Relaxed structures: AlB3N4

Shear strain was applied to AlB3N4 between [110] and [001]. The strain is the decrease of the right angle between them, in hundredths of a radian. Only the atoms relaxed in the strained cells.

AlB3N4 (P-43m), relaxed in SCAN (VASP):
{"group": "P-43m", "cell": {"a": 3.817}, "sites": [["Al", "1b", 0.5, 0.5, 0.5], ["B", "3d", 0, 0, 0.5], ["N", "4e", 0.232, 0.232, 0.768]]}

AlB3N4 (P-43m), +1.12% shear strain between [110] and [001], relaxed in PBEsol (Quantum ESPRESSO):
{"group": "Cm", "cell": {"a": 5.401, "b": 5.401, "c": 3.819, "beta": 90.64}, "sites": [["Al", "2a", 0.4983, 0, 0.5], ["B", "2a", 0.0001, 0, 0.5], ["B", "4b", 0.2504, 0.2503, 0], ["N", "2a", 0.2312, 0, 0.7692], ["N", "2a", 0.2687, 0.5, 0.7683], ["N", "4b", 0.0004, 0.2312, 0.2313]]}

AlB3N4 (P-43m), +2.25% shear strain between [110] and [001], relaxed in PBEsol (Quantum ESPRESSO):
{"group": "Cm", "cell": {"a": 5.401, "b": 5.401, "c": 3.819, "beta": 91.29}, "sites": [["Al", "2a", 0.4966, 0, 0.4999], ["B", "2a", 0.0001, 0, 0.4999], ["B", "4b", 0.2508, 0.2507, 0.9999], ["N", "2a", 0.2312, 0, 0.7698], ["N", "2a", 0.2686, 0.5, 0.7679], ["N", "4b", 0.0009, 0.2312, 0.2314]]}

AlB3N4 (P-43m), +3.38% shear strain between [110] and [001], relaxed in PBEsol (Quantum ESPRESSO):
{"group": "Cm", "cell": {"a": 5.402, "b": 5.401, "c": 3.819, "beta": 91.94}, "sites": [["Al", "2a", 0.0051, 0.5, 0.5002], ["B", "2a", 0.4998, 0.5, 0.5003], ["B", "4b", 0.2488, 0.249, 0.0002], ["N", "2a", 0.2314, 0, 0.2325], ["N", "2a", 0.2687, 0.5, 0.2297], ["N", "4b", 0.4987, 0.2688, 0.7684]]}

AlB3N4 (P-43m), +3.38% shear strain between [110] and [001], relaxed in SCAN (VASP):
{"group": "Cm", "cell": {"a": 5.399, "b": 5.398, "c": 3.818, "beta": 91.94}, "sites": [["Al", "2a", 0.005, 0.5, 0.5002], ["B", "2a", 0.4996, 0.5, 0.5004], ["B", "4b", 0.2484, 0.2488, 0.0003], ["N", "2a", 0.2323, 0, 0.2329], ["N", "2a", 0.2681, 0.5, 0.2307], ["N", "4b", 0.4991, 0.2681, 0.7676]]}
